Relaxed structures from a DFT study of Al on Si's site in Si (Fd-3m)

They can include metastable forms, forms that only their symmetry keeps from distorting, and reference structures, such as a clean host or a free molecule. Many lattices were held, and may come from another functional.

A supercell with the defect (1 Al and 63 Si atoms, charge -1), relaxed in r2SCAN:
64
Lattice="0 0 10.8796 0 -10.8796 0 10.8796 0 0" pbc="T T T"
Al 0.681 -10.201 0.679
Si 6.121 -10.2 0.679
Si 3.409 -7.472 0.663
Si 8.832 -7.472 0.695
Si 0.681 -4.761 0.679
Si 6.121 -4.761 0.679
Si 3.409 -2.049 0.695
Si 8.832 -2.049 0.663
Si 4.752 -8.84 2.039
Si 2.037 -6.126 2.039
Si 7.471 -6.111 2.036
Si 4.767 -3.407 2.036
Si 10.2 -3.392 2.039
Si 7.486 -0.677 2.039
Si 10.168 -8.808 2.071
Si 2.069 -0.709 2.071
Si 3.409 -10.216 3.407
Si 8.832 -10.185 3.407
Si 0.665 -7.472 3.407
Si 6.12 -7.483 3.396
Si 3.398 -4.761 3.396
Si 8.843 -4.76 3.396
Si 0.697 -2.049 3.407
Si 6.121 -2.038 3.396
Si 2.037 -8.84 4.753
Si 7.471 -8.844 4.768
Si 4.757 -6.121 4.759
Si 10.204 -6.111 4.768
Si 2.034 -3.407 4.768
Si 7.481 -3.397 4.759
Si 4.767 -0.674 4.768
Si 10.2 -0.677 4.754
Si 0.681 -10.2 6.119
Si 6.121 -10.2 6.119
Si 3.398 -7.483 6.118
Si 8.843 -7.483 6.12
Si 0.681 -4.761 6.119
Si 6.121 -4.761 6.119
Si 3.398 -2.038 6.12
Si 8.843 -2.038 6.118
Si 4.767 -8.844 7.473
Si 10.2 -8.84 7.488
Si 2.034 -6.111 7.473
Si 7.481 -6.121 7.483
Si 4.757 -3.397 7.483
Si 10.204 -3.407 7.473
Si 2.038 -0.677 7.488
Si 7.471 -0.674 7.473
Si 3.409 -10.185 8.831
Si 8.832 -10.216 8.831
Si 0.697 -7.472 8.831
Si 6.121 -7.483 8.842
Si 3.398 -4.76 8.842
Si 8.843 -4.761 8.842
Si 0.665 -2.049 8.831
Si 6.12 -2.038 8.842
Si 2.069 -8.808 10.17
Si 7.486 -8.84 10.202
Si 4.767 -6.111 10.205
Si 10.2 -6.126 10.202
Si 2.038 -3.392 10.202
Si 7.471 -3.407 10.205
Si 4.752 -0.677 10.202
Si 10.168 -0.71 10.17

A supercell with the defect (1 Al and 215 Si atoms, charge -1), relaxed in r2SCAN:
216
Lattice="0 0 16.3194 0 -16.3194 0 16.3194 0 0" pbc="T T T"
Al 0.682 -15.642 0.678
Si 6.116 -15.639 0.68
Si 11.565 -15.64 0.679
Si 3.412 -12.908 0.663
Si 8.84 -12.92 0.68
Si 14.27 -12.91 0.696
Si 0.681 -10.205 0.679
Si 6.13 -10.19 0.679
Si 11.551 -10.191 0.681
Si 3.4 -7.48 0.68
Si 8.84 -7.48 0.68
Si 14.28 -7.48 0.68
Si 0.68 -4.756 0.68
Si 6.129 -4.769 0.682
Si 11.55 -4.77 0.679
Si 3.41 -2.05 0.698
Si 14.268 -2.052 0.663
Si 8.84 -2.04 0.68
Si 4.75 -14.281 2.039
Si 10.202 -14.28 2.039
Si 2.039 -11.569 2.038
Si 7.479 -11.56 2.041
Si 12.908 -11.548 2.034
Si 4.76 -8.84 2.041
Si 10.195 -8.835 2.04
Si 15.64 -8.842 2.039
Si 2.039 -6.118 2.04
Si 7.484 -6.124 2.041
Si 12.92 -6.119 2.041
Si 4.772 -3.412 2.035
Si 10.2 -3.4 2.041
Si 15.641 -3.39 2.039
Si 7.478 -0.679 2.04
Si 12.929 -0.679 2.038
Si 15.607 -14.247 2.072
Si 2.073 -0.713 2.076
Si 3.412 -15.657 3.411
Si 8.84 -15.64 3.399
Si 14.27 -15.624 3.41
Si 0.664 -12.91 3.41
Si 6.116 -12.924 3.396
Si 11.561 -12.919 3.4
Si 3.396 -10.204 3.396
Si 8.84 -10.2 3.4
Si 14.279 -10.202 3.4
Si 0.68 -7.48 3.399
Si 6.12 -7.48 3.4
Si 11.56 -7.48 3.4
Si 3.401 -4.759 3.401
Si 8.84 -4.76 3.4
Si 14.284 -4.757 3.396
Si 0.697 -2.052 3.411
Si 6.119 -2.041 3.401
Si 11.564 -2.036 3.396
Si 2.039 -14.281 4.751
Si 7.479 -14.279 4.76
Si 12.908 -14.285 4.772
Si 4.758 -11.561 4.758
Si 10.2 -11.56 4.759
Si 15.645 -11.548 4.772
Si 2.04 -8.84 4.76
Si 7.479 -8.84 4.76
Si 12.92 -8.84 4.759
Si 4.759 -6.12 4.76
Si 10.2 -6.119 4.76
Si 15.639 -6.119 4.76
Si 2.035 -3.413 4.774
Si 7.48 -3.399 4.76
Si 12.921 -3.398 4.758
Si 4.773 -0.675 4.774
Si 10.2 -0.68 4.76
Si 15.641 -0.679 4.751
Si 0.681 -15.64 6.115
Si 6.13 -15.641 6.129
Si 11.551 -15.638 6.128
Si 3.396 -12.924 6.116
Si 8.84 -12.919 6.119
Si 14.279 -12.919 6.118
Si 0.679 -10.191 6.128
Si 6.119 -10.201 6.118
Si 11.561 -10.201 6.119
Si 3.401 -7.481 6.119
Si 8.84 -7.48 6.119
Si 14.279 -7.48 6.119
Si 0.681 -4.77 6.129
Si 6.12 -4.76 6.12
Si 11.561 -4.759 6.118
Si 3.401 -2.041 6.119
Si 8.84 -2.041 6.119
Si 14.284 -2.036 6.116
Si 4.76 -14.279 7.48
Si 10.195 -14.279 7.484
Si 15.64 -14.28 7.478
Si 2.04 -11.559 7.479
Si 7.479 -11.559 7.479
Si 12.92 -11.56 7.479
Si 4.76 -8.84 7.479
Si 10.2 -8.84 7.479
Si 15.639 -8.835 7.484
Si 2.041 -6.124 7.485
Si 7.479 -6.119 7.48
Si 12.919 -6.119 7.479
Si 4.759 -3.399 7.481
Si 10.2 -3.4 7.479
Si 15.639 -3.4 7.48
Si 2.039 -0.679 7.478
Si 7.484 -0.681 7.485
Si 12.919 -0.68 7.479
Si 3.4 -15.639 8.84
Si 8.84 -15.639 8.839
Si 14.28 -15.64 8.839
Si 0.68 -12.92 8.839
Si 6.12 -12.919 8.839
Si 11.56 -12.919 8.839
Si 3.401 -10.2 8.839
Si 8.84 -10.2 8.839
Si 14.279 -10.2 8.839
Si 0.68 -7.48 8.839
Si 6.12 -7.48 8.84
Si 11.56 -7.48 8.839
Si 3.4 -4.759 8.841
Si 8.84 -4.76 8.84
Si 14.279 -4.76 8.839
Si 0.68 -2.04 8.84
Si 6.119 -2.04 8.841
Si 11.56 -2.041 8.839
Si 2.039 -14.279 10.202
Si 7.484 -14.279 10.195
Si 12.92 -14.279 10.2
Si 4.759 -11.559 10.2
Si 10.2 -11.559 10.2
Si 15.639 -11.56 10.2
Si 2.041 -8.834 10.195
Si 7.479 -8.84 10.2
Si 12.919 -8.84 10.2
Si 4.76 -6.118 10.201
Si 10.2 -6.119 10.2
Si 15.639 -6.124 10.195
Si 2.04 -3.399 10.201
Si 7.478 -3.4 10.201
Si 12.919 -3.399 10.2
Si 4.759 -0.68 10.201
Si 10.194 -0.681 10.195
Si 15.639 -0.679 10.202
Si 11.55 -15.641 11.549
Si 0.681 -10.19 11.549
Si 0.68 -15.639 11.564
Si 6.129 -15.638 11.55
Si 3.401 -12.919 11.56
Si 8.84 -12.919 11.559
Si 14.284 -12.924 11.563
Si 6.12 -10.2 11.56
Si 11.561 -10.201 11.561
Si 3.4 -7.479 11.56
Si 8.84 -7.48 11.56
Si 14.279 -7.48 11.559
Si 0.678 -4.769 11.55
Si 6.118 -4.758 11.562
Si 11.56 -4.76 11.56
Si 3.395 -2.035 11.564
Si 8.839 -2.04 11.56
Si 14.279 -2.041 11.56
Si 4.772 -14.284 12.907
Si 10.2 -14.279 12.92
Si 15.641 -14.281 12.929
Si 7.48 -11.559 12.92
Si 12.921 -11.561 12.922
Si 2.035 -11.546 12.906
Si 4.759 -8.839 12.92
Si 10.2 -8.84 12.919
Si 15.639 -8.84 12.92
Si 2.04 -6.118 12.92
Si 7.478 -6.118 12.92
Si 12.919 -6.12 12.92
Si 4.757 -3.397 12.923
Si 10.199 -3.399 12.92
Si 15.644 -3.412 12.907
Si 2.037 -0.677 12.93
Si 7.478 -0.68 12.92
Si 12.906 -0.675 12.906
Si 14.268 -15.657 14.267
Si 3.41 -15.622 14.269
Si 8.84 -15.639 14.28
Si 0.697 -12.908 14.267
Si 6.119 -12.919 14.278
Si 11.564 -12.924 14.283
Si 3.401 -10.2 14.278
Si 8.84 -10.2 14.279
Si 14.284 -10.204 14.283
Si 0.68 -7.48 14.28
Si 6.119 -7.479 14.279
Si 11.56 -7.481 14.279
Si 3.395 -4.755 14.284
Si 8.839 -4.759 14.279
Si 14.279 -4.759 14.278
Si 0.662 -2.05 14.269
Si 6.115 -2.035 14.284
Si 11.56 -2.041 14.278
Si 7.478 -14.279 15.64
Si 12.929 -14.281 15.641
Si 2.072 -14.244 15.607
Si 10.2 -11.559 15.639
Si 15.641 -11.569 15.641
Si 4.773 -11.546 15.645
Si 2.039 -8.841 15.64
Si 7.484 -8.834 15.639
Si 12.919 -8.84 15.639
Si 4.759 -6.118 15.64
Si 10.194 -6.124 15.639
Si 15.639 -6.118 15.64
Si 2.037 -3.389 15.642
Si 7.478 -3.399 15.64
Si 12.906 -3.413 15.645
Si 4.749 -0.677 15.642
Si 10.201 -0.679 15.64
Si 15.603 -0.713 15.606

A supercell with the defect (1 Al and 63 Si atoms, charge -1), relaxed in HSE06 with r2SCAN's correction to the forces for the k-mesh:
64
Lattice="0 0 10.8634 0 -10.8634 0 10.8634 0 0" pbc="T T T"
Al 0.679 -10.185 0.679
Si 6.112 -10.185 0.678
Si 3.404 -7.461 0.662
Si 8.819 -7.461 0.694
Si 0.68 -4.754 0.678
Si 6.111 -4.754 0.678
Si 3.405 -2.047 0.693
Si 8.819 -2.046 0.662
Si 4.744 -8.827 2.036
Si 2.034 -6.117 2.036
Si 7.459 -6.101 2.034
Si 4.759 -3.402 2.034
Si 10.185 -3.386 2.036
Si 7.475 -0.676 2.036
Si 10.152 -8.794 2.07
Si 2.067 -0.709 2.068
Si 3.404 -10.202 3.402
Si 8.819 -10.17 3.403
Si 0.664 -7.461 3.403
Si 6.111 -7.472 3.391
Si 3.393 -4.755 3.391
Si 8.83 -4.753 3.391
Si 0.696 -2.046 3.402
Si 6.113 -2.035 3.391
Si 2.034 -8.827 4.746
Si 10.185 -0.676 4.746
Si 7.459 -8.83 4.762
Si 4.749 -6.112 4.752
Si 10.188 -6.101 4.762
Si 2.031 -3.401 4.761
Si 7.47 -3.392 4.752
Si 4.76 -0.673 4.761
Si 0.68 -10.185 6.11
Si 6.111 -10.186 6.11
Si 3.393 -7.472 6.109
Si 8.83 -7.472 6.111
Si 0.68 -4.754 6.11
Si 6.112 -4.754 6.11
Si 3.393 -2.035 6.11
Si 8.83 -2.035 6.109
Si 4.759 -8.83 7.462
Si 10.185 -8.827 7.477
Si 2.031 -6.102 7.462
Si 7.47 -6.112 7.472
Si 4.75 -3.392 7.471
Si 10.188 -3.402 7.462
Si 2.034 -0.677 7.477
Si 7.46 -0.673 7.462
Si 3.405 -10.17 8.817
Si 8.819 -10.202 8.817
Si 0.696 -7.461 8.817
Si 6.113 -7.472 8.828
Si 3.393 -4.753 8.828
Si 8.83 -4.755 8.828
Si 0.665 -2.047 8.817
Si 6.111 -2.035 8.828
Si 2.067 -8.795 10.155
Si 7.475 -8.827 10.187
Si 4.76 -6.102 10.19
Si 10.185 -6.117 10.187
Si 2.035 -3.387 10.187
Si 7.46 -3.402 10.19
Si 4.745 -0.676 10.187
Si 10.153 -0.709 10.154

A supercell with the defect (1 Al and 63 Si atoms, charge -1), relaxed in PBEsol with r2SCAN's correction to the forces for the k-mesh:
64
Lattice="0 0 10.8716 0 -10.8716 0 10.8716 0 0" pbc="T T T"
Al 0.68 -10.193 0.679
Si 6.116 -10.193 0.679
Si 3.407 -7.467 0.663
Si 8.826 -7.466 0.694
Si 0.68 -4.757 0.679
Si 6.116 -4.757 0.679
Si 3.407 -2.048 0.694
Si 8.825 -2.048 0.663
Si 4.748 -8.834 2.038
Si 2.036 -6.122 2.038
Si 7.466 -6.107 2.035
Si 4.763 -3.404 2.034
Si 10.193 -3.389 2.038
Si 7.481 -0.677 2.038
Si 10.16 -8.801 2.07
Si 2.068 -0.709 2.07
Si 3.407 -10.209 3.405
Si 8.826 -10.177 3.405
Si 0.665 -7.467 3.405
Si 6.116 -7.478 3.393
Si 3.395 -4.758 3.393
Si 8.837 -4.757 3.394
Si 0.696 -2.048 3.405
Si 6.117 -2.036 3.393
Si 2.036 -8.834 4.749
Si 10.193 -0.677 4.749
Si 7.466 -8.837 4.765
Si 4.753 -6.116 4.755
Si 10.196 -6.107 4.765
Si 2.033 -3.405 4.765
Si 7.475 -3.395 4.755
Si 4.764 -0.674 4.765
Si 0.68 -10.193 6.114
Si 6.116 -10.193 6.114
Si 3.395 -7.478 6.114
Si 8.837 -7.478 6.115
Si 0.68 -4.757 6.114
Si 6.116 -4.757 6.114
Si 3.395 -2.036 6.115
Si 8.837 -2.036 6.114
Si 4.763 -8.837 7.467
Si 10.193 -8.834 7.483
Si 2.033 -6.106 7.467
Si 7.475 -6.116 7.477
Si 4.753 -3.394 7.477
Si 10.196 -3.405 7.467
Si 2.036 -0.677 7.483
Si 7.465 -0.674 7.467
Si 3.407 -10.177 8.824
Si 8.825 -10.209 8.823
Si 0.696 -7.466 8.824
Si 6.117 -7.478 8.835
Si 3.395 -4.756 8.835
Si 8.837 -4.758 8.835
Si 0.665 -2.048 8.824
Si 6.115 -2.036 8.835
Si 2.068 -8.802 10.162
Si 7.481 -8.834 10.195
Si 4.764 -6.106 10.198
Si 10.193 -6.122 10.195
Si 2.036 -3.388 10.195
Si 7.465 -3.405 10.198
Si 4.748 -0.677 10.195
Si 10.16 -0.71 10.162
